Crystal record: Sn2AsI (R-3m)

The starting structure is that of GeTe (R3m), with Ge replaced by Sn and Te replaced by equal parts of As and I in one ordered arrangement.

Structure relaxed by LDA in the program Quantum ESPRESSO. Relaxed separately: the machine-learned potential PET-MAD-S 1.6.

Computing times, on virtual CPUs of a shared server
Method | k-points | One run
LDA (Quantum ESPRESSO) | 11×11×11 | 3.1 min on 8 CPUs
PET-MAD-S 1.6 | n/a | under 1 s on 1 CPU
One run is the wall time to compute the 4-atom cell from scratch, at fixed geometry with those k-points, plus any analysis of its bands, orbitals and charges, which differs between methods.

The density of states is a broadened average over interpolated bands, and can be 20% or more from the value at the Fermi level itself. The formation energy's elemental references include the I2 molecule.

Formation energy (eV/atom): LDA gives −0.324, PET-MAD-S 1.6 gives −0.226
Volume per atom (Å³): LDA gives 28.71, PET-MAD-S 1.6 gives 31.15
Bulk modulus (GPa): PET-MAD-S 1.6 gives 37
Density of states at E_F (states/eV per atom): LDA gives 0.13

It has no band gap in LDA.

At 0 K, PET-MAD-S 1.6 finds no imaginary vibration in a supercell of 16 atoms.

The crystal is trigonal (R-3m). Its primitive cell in extended XYZ format, in Å:
4
Lattice="3.6674 -2.1179 -0.0791 3.6674 2.1179 -0.0791 -2.2854 0 7.4433" pbc="T T T"
As 5.033 0 1.779
Sn 0.112 0 0.406
Sn 2.62 0 3.309
I 0.223 0 5.58